Relaxed structures: Mg4Pd2GaAl

In Mg4Pd2GaAl, one Pd atom in 8 (next to 3 Al and 8 Mg) was replaced by In, Pt or Au. All runs used one cell of 32 atoms, in which the atoms and the lattice relaxed.

Mg4Pd2GaAl (P-6m2), relaxed in r2SCAN+SOC:
{"group": "P-6m2", "cell": {"a": 4.386, "c": 8.629}, "sites": [["Al", "1d", "1/3", "2/3", 0.5], ["Ga", "1c", "1/3", "2/3", 0], ["Mg", "2g", 0, 0, 0.3328], ["Mg", "2i", "2/3", "1/3", 0.1666], ["Pd", "1a", 0, 0, 0], ["Pd", "1f", "2/3", "1/3", 0.5]]}

Mg4Pd2GaAl (P-6m2), relaxed in HSE06:
{"group": "P-6m2", "cell": {"a": 4.396, "c": 8.628}, "sites": [["Al", "1d", "1/3", "2/3", 0.5], ["Ga", "1c", "1/3", "2/3", 0], ["Mg", "2g", 0, 0, 0.3319], ["Mg", "2i", "2/3", "1/3", 0.1675], ["Pd", "1a", 0, 0, 0], ["Pd", "1f", "2/3", "1/3", 0.5]]}

Mg4Pd2GaAl (P-6m2), relaxed in HSE03:
{"group": "P-6m2", "cell": {"a": 4.4, "c": 8.629}, "sites": [["Al", "1d", "1/3", "2/3", 0.5], ["Ga", "1c", "1/3", "2/3", 0], ["Mg", "2g", 0, 0, 0.332], ["Mg", "2i", "2/3", "1/3", 0.1675], ["Pd", "1a", 0, 0, 0], ["Pd", "1f", "2/3", "1/3", 0.5]]}

In substituting for Pd (next to 3 Al and 8 Mg) in Mg4Pd2GaAl (P-6m2), 1 in 8, relaxed in r2SCAN:
{"group": "P-6m2", "cell": {"a": 8.865, "c": 8.635}, "sites": [["Al", "1b", 0, 0, 0.5], ["Al", "3k", 0.0198, 0.5099, 0.5], ["Ga", "1a", 0, 0, 0], ["Ga", "3j", 0.0007, 0.5003, 0], ["In", "1f", "2/3", "1/3", 0.5], ["Mg", "2h", "1/3", "2/3", 0.3276], ["Mg", "2i", "2/3", "1/3", 0.1588], ["Mg", "6n", 0.1685, 0.337, 0.1646], ["Mg", "6n", 0.3207, 0.1604, 0.3291], ["Pd", "1c", "1/3", "2/3", 0], ["Pd", "3j", 0.3343, 0.1672, 0], ["Pd", "3k", 0.1655, 0.3309, 0.5]]}

In substituting for Pd (next to 3 Al and 8 Mg) in Mg4Pd2GaAl (P-6m2), 1 in 8, relaxed in PBEsol:
{"group": "P-6m2", "cell": {"a": 8.849, "c": 8.569}, "sites": [["Al", "1b", 0, 0, 0.5], ["Al", "3k", 0.0193, 0.5096, 0.5], ["Ga", "1a", 0, 0, 0], ["Ga", "3j", 0.0006, 0.5003, 0], ["In", "1f", "2/3", "1/3", 0.5], ["Mg", "2h", "1/3", "2/3", 0.3265], ["Mg", "2i", "2/3", "1/3", 0.1599], ["Mg", "6n", 0.1684, 0.3368, 0.1656], ["Mg", "6n", 0.3211, 0.1606, 0.3278], ["Pd", "1c", "1/3", "2/3", 0], ["Pd", "3j", 0.3344, 0.1672, 0], ["Pd", "3k", 0.1654, 0.3308, 0.5]]}

In substituting for Pd (next to 3 Al and 8 Mg) in Mg4Pd2GaAl (P-6m2), 1 in 8, relaxed in r2SCAN+SOC:
{"group": "P-6m2", "cell": {"a": 8.864, "c": 8.635}, "sites": [["Al", "1b", 0, 0, 0.5], ["Al", "3k", 0.0198, 0.5099, 0.5], ["Ga", "1a", 0, 0, 0], ["Ga", "3j", 0.0007, 0.5003, 0], ["In", "1f", "2/3", "1/3", 0.5], ["Mg", "2h", "1/3", "2/3", 0.3275], ["Mg", "2i", "2/3", "1/3", 0.1588], ["Mg", "6n", 0.1685, 0.337, 0.1645], ["Mg", "6n", 0.3208, 0.1604, 0.329], ["Pd", "1c", "1/3", "2/3", 0], ["Pd", "3j", 0.3343, 0.1672, 0], ["Pd", "3k", 0.1655, 0.3309, 0.5]]}

In substituting for Pd (next to 3 Al and 8 Mg) in Mg4Pd2GaAl (P-6m2), 1 in 8, relaxed in HSE06:
{"group": "P-6m2", "cell": {"a": 8.889, "c": 8.62}, "sites": [["Al", "1b", 0, 0, 0.5], ["Al", "3k", 0.02, 0.51, 0.5], ["Ga", "1a", 0, 0, 0], ["Ga", "3j", 0.0008, 0.5004, 0], ["In", "1f", "2/3", "1/3", 0.5], ["Mg", "2h", "1/3", "2/3", 0.3265], ["Mg", "2i", "2/3", "1/3", 0.1594], ["Mg", "6n", 0.1685, 0.337, 0.1653], ["Mg", "6n", 0.3208, 0.1604, 0.3281], ["Pd", "1c", "1/3", "2/3", 0], ["Pd", "3j", 0.3345, 0.1672, 0], ["Pd", "3k", 0.1655, 0.3309, 0.5]]}

In substituting for Pd (next to 3 Al and 8 Mg) in Mg4Pd2GaAl (P-6m2), 1 in 8, relaxed in HSE03:
{"group": "P-6m2", "cell": {"a": 8.901, "c": 8.615}, "sites": [["Al", "1b", 0, 0, 0.5], ["Al", "3k", 0.02, 0.51, 0.5], ["Ga", "1a", 0, 0, 0], ["Ga", "3j", 0.0007, 0.5004, 0], ["In", "1f", "2/3", "1/3", 0.5], ["Mg", "2h", "1/3", "2/3", 0.3265], ["Mg", "2i", "2/3", "1/3", 0.1595], ["Mg", "6n", 0.1685, 0.3369, 0.1654], ["Mg", "6n", 0.3209, 0.1604, 0.3281], ["Pd", "1c", "1/3", "2/3", 0], ["Pd", "3j", 0.3345, 0.1672, 0], ["Pd", "3k", 0.1655, 0.3309, 0.5]]}

Pt substituting for Pd (next to 3 Al and 8 Mg) in Mg4Pd2GaAl (P-6m2), 1 in 8, relaxed in r2SCAN:
{"group": "P-6m2", "cell": {"a": 8.767, "c": 8.623}, "sites": [["Al", "1b", 0, 0, 0.5], ["Al", "3k", 0.5006, 0.0012, 0.5], ["Ga", "1a", 0, 0, 0], ["Ga", "3j", 0.5001, 0.0001, 0], ["Mg", "2h", "1/3", "2/3", 0.3328], ["Mg", "2i", "2/3", "1/3", 0.1675], ["Mg", "6n", 0.1666, 0.3331, 0.1668], ["Mg", "6n", 0.334, 0.167, 0.333], ["Pd", "1c", "1/3", "2/3", 0], ["Pd", "3j", 0.3334, 0.1667, 0], ["Pd", "3k", 0.1668, 0.3336, 0.5], ["Pt", "1f", "2/3", "1/3", 0.5]]}

Pt substituting for Pd (next to 3 Al and 8 Mg) in Mg4Pd2GaAl (P-6m2), 1 in 8, relaxed in PBEsol:
{"group": "P-6m2", "cell": {"a": 8.747, "c": 8.572}, "sites": [["Al", "1b", 0, 0, 0.5], ["Al", "3k", 0.5004, 0.0008, 0.5], ["Ga", "1a", 0, 0, 0], ["Ga", "3j", 0.5, 0.0001, 0], ["Mg", "2h", "1/3", "2/3", 0.3315], ["Mg", "2i", "2/3", "1/3", 0.1682], ["Mg", "6n", 0.1666, 0.3331, 0.1677], ["Mg", "6n", 0.334, 0.167, 0.3318], ["Pd", "1c", "1/3", "2/3", 0], ["Pd", "3j", 0.3333, 0.1667, 0], ["Pd", "3k", 0.1668, 0.3336, 0.5], ["Pt", "1f", "2/3", "1/3", 0.5]]}

Pt substituting for Pd (next to 3 Al and 8 Mg) in Mg4Pd2GaAl (P-6m2), 1 in 8, relaxed in r2SCAN+SOC:
{"group": "P-6m2", "cell": {"a": 8.764, "c": 8.621}, "sites": [["Al", "1b", 0, 0, 0.5], ["Al", "3k", 0.5008, 0.0015, 0.5], ["Ga", "1a", 0, 0, 0], ["Ga", "3j", 0.5001, 0.0001, 0], ["Mg", "2h", "1/3", "2/3", 0.3328], ["Mg", "2i", "2/3", "1/3", 0.1676], ["Mg", "6n", 0.1665, 0.3331, 0.1668], ["Mg", "6n", 0.3342, 0.1671, 0.3331], ["Pd", "1c", "1/3", "2/3", 0], ["Pd", "3j", 0.3334, 0.1667, 0], ["Pd", "3k", 0.1668, 0.3336, 0.5], ["Pt", "1f", "2/3", "1/3", 0.5]]}

Pt substituting for Pd (next to 3 Al and 8 Mg) in Mg4Pd2GaAl (P-6m2), 1 in 8, relaxed in HSE06:
{"group": "P-6m2", "cell": {"a": 8.783, "c": 8.622}, "sites": [["Al", "1b", 0, 0, 0.5], ["Al", "3k", 0.5008, 0.0015, 0.5], ["Ga", "1a", 0, 0, 0], ["Ga", "3j", 0.5001, 0.0001, 0], ["Mg", "2h", "1/3", "2/3", 0.3319], ["Mg", "2i", "2/3", "1/3", 0.1683], ["Mg", "6n", 0.1665, 0.3331, 0.1677], ["Mg", "6n", 0.3343, 0.1672, 0.3322], ["Pd", "1c", "1/3", "2/3", 0], ["Pd", "3j", 0.3333, 0.1666, 0], ["Pd", "3k", 0.1668, 0.3337, 0.5], ["Pt", "1f", "2/3", "1/3", 0.5]]}

Pt substituting for Pd (next to 3 Al and 8 Mg) in Mg4Pd2GaAl (P-6m2), 1 in 8, relaxed in HSE03:
{"group": "P-6m2", "cell": {"a": 8.791, "c": 8.623}, "sites": [["Al", "1b", 0, 0, 0.5], ["Al", "3k", 0.5007, 0.0015, 0.5], ["Ga", "1a", 0, 0, 0], ["Ga", "3j", 0.5001, 0.0001, 0], ["Mg", "2h", "1/3", "2/3", 0.332], ["Mg", "2i", "2/3", "1/3", 0.1684], ["Mg", "6n", 0.1665, 0.333, 0.1677], ["Mg", "6n", 0.3343, 0.1672, 0.3322], ["Pd", "1c", "1/3", "2/3", 0], ["Pd", "3j", 0.3333, 0.1667, 0], ["Pd", "3k", 0.1668, 0.3337, 0.5], ["Pt", "1f", "2/3", "1/3", 0.5]]}

Au substituting for Pd (next to 3 Al and 8 Mg) in Mg4Pd2GaAl (P-6m2), 1 in 8, relaxed in r2SCAN:
{"group": "P-6m2", "cell": {"a": 8.789, "c": 8.631}, "sites": [["Al", "1b", 0, 0, 0.5], ["Al", "3k", 0.0055, 0.5027, 0.5], ["Au", "1f", "2/3", "1/3", 0.5], ["Ga", "1a", 0, 0, 0], ["Ga", "3j", 0.5, 0, 0], ["Mg", "2h", "1/3", "2/3", 0.331], ["Mg", "2i", "2/3", "1/3", 0.1642], ["Mg", "6n", 0.1671, 0.3341, 0.1657], ["Mg", "6n", 0.3308, 0.1654, 0.3316], ["Pd", "1c", "1/3", "2/3", 0], ["Pd", "3j", 0.3336, 0.1668, 0], ["Pd", "3k", 0.1663, 0.3327, 0.5]]}

Au substituting for Pd (next to 3 Al and 8 Mg) in Mg4Pd2GaAl (P-6m2), 1 in 8, relaxed in PBEsol:
{"group": "P-6m2", "cell": {"a": 8.772, "c": 8.573}, "sites": [["Al", "1b", 0, 0, 0.5], ["Al", "3k", 0.0057, 0.5028, 0.5], ["Au", "1f", "2/3", "1/3", 0.5], ["Ga", "1a", 0, 0, 0], ["Ga", "3j", 0, 0.5, 0], ["Mg", "2h", "1/3", "2/3", 0.3297], ["Mg", "2i", "2/3", "1/3", 0.1652], ["Mg", "6n", 0.1671, 0.3342, 0.1668], ["Mg", "6n", 0.3305, 0.1653, 0.3303], ["Pd", "1c", "1/3", "2/3", 0], ["Pd", "3j", 0.3336, 0.1668, 0], ["Pd", "3k", 0.1663, 0.3326, 0.5]]}

Au substituting for Pd (next to 3 Al and 8 Mg) in Mg4Pd2GaAl (P-6m2), 1 in 8, relaxed in r2SCAN+SOC:
{"group": "P-6m2", "cell": {"a": 8.785, "c": 8.63}, "sites": [["Al", "1b", 0, 0, 0.5], ["Al", "3k", 0.005, 0.5025, 0.5], ["Au", "1f", "2/3", "1/3", 0.5], ["Ga", "1a", 0, 0, 0], ["Ga", "3j", 0.5, 0, 0], ["Mg", "2h", "1/3", "2/3", 0.331], ["Mg", "2i", "2/3", "1/3", 0.1643], ["Mg", "6n", 0.1671, 0.3341, 0.1657], ["Mg", "6n", 0.3309, 0.1655, 0.3317], ["Pd", "1c", "1/3", "2/3", 0], ["Pd", "3j", 0.3337, 0.1668, 0], ["Pd", "3k", 0.1664, 0.3327, 0.5]]}

Au substituting for Pd (next to 3 Al and 8 Mg) in Mg4Pd2GaAl (P-6m2), 1 in 8, relaxed in HSE06:
{"group": "P-6m2", "cell": {"a": 8.813, "c": 8.618}, "sites": [["Al", "1b", 0, 0, 0.5], ["Al", "3k", 0.0058, 0.5029, 0.5], ["Au", "1f", "2/3", "1/3", 0.5], ["Ga", "1a", 0, 0, 0], ["Ga", "3j", 0, 0.5, 0], ["Mg", "2h", "1/3", "2/3", 0.3301], ["Mg", "2i", "2/3", "1/3", 0.165], ["Mg", "6n", 0.1671, 0.3341, "1/6"], ["Mg", "6n", 0.3309, 0.1654, 0.3308], ["Pd", "1c", "1/3", "2/3", 0], ["Pd", "3j", 0.3336, 0.1668, 0], ["Pd", "3k", 0.1663, 0.3327, 0.5]]}

Au substituting for Pd (next to 3 Al and 8 Mg) in Mg4Pd2GaAl (P-6m2), 1 in 8, relaxed in HSE03:
{"group": "P-6m2", "cell": {"a": 8.822, "c": 8.618}, "sites": [["Al", "1b", 0, 0, 0.5], ["Al", "3k", 0.0059, 0.5029, 0.5], ["Au", "1f", "2/3", "1/3", 0.5], ["Ga", "1a", 0, 0, 0], ["Ga", "3j", 0, 0.5, 0], ["Mg", "2h", "1/3", "2/3", 0.3301], ["Mg", "2i", "2/3", "1/3", 0.1651], ["Mg", "6n", 0.1671, 0.3341, 0.1668], ["Mg", "6n", 0.3307, 0.1654, 0.3308], ["Pd", "1c", "1/3", "2/3", 0], ["Pd", "3j", 0.3336, 0.1668, 0], ["Pd", "3k", 0.1663, 0.3326, 0.5]]}
